Relaxed structures: TiMg

The crystal structure of TiMg was changed from CuPt type to P-6m2, P4/mmm or CsCl type. The composition was held, and the atoms and the lattice relaxed within each structure's symmetry.

TiMg (P-6m2), unstable to distortion according to a learned potential, relaxed in PBEsol (Quantum ESPRESSO):
{"group": "P-6m2", "cell": {"a": 2.873, "c": 5.189}, "sites": [["Mg", "1b", 0, 0, 0.5], ["Ti", "1e", "2/3", "1/3", 0]]}

TiMg (P4/mmm), spin-polarized, relaxed in PBEsol (Quantum ESPRESSO):
{"group": "P4/mmm", "cell": {"a": 2.884, "c": 4.513}, "sites": [["Mg", "1a", 0, 0, 0], ["Ti", "1d", 0.5, 0.5, 0.5]]}

TiMg (Pm-3m), relaxed in PBEsol (Quantum ESPRESSO):
{"group": "Pm-3m", "cell": {"a": 3.324}, "sites": [["Mg", "1b", 0.5, 0.5, 0.5], ["Ti", "1a", 0, 0, 0]]}
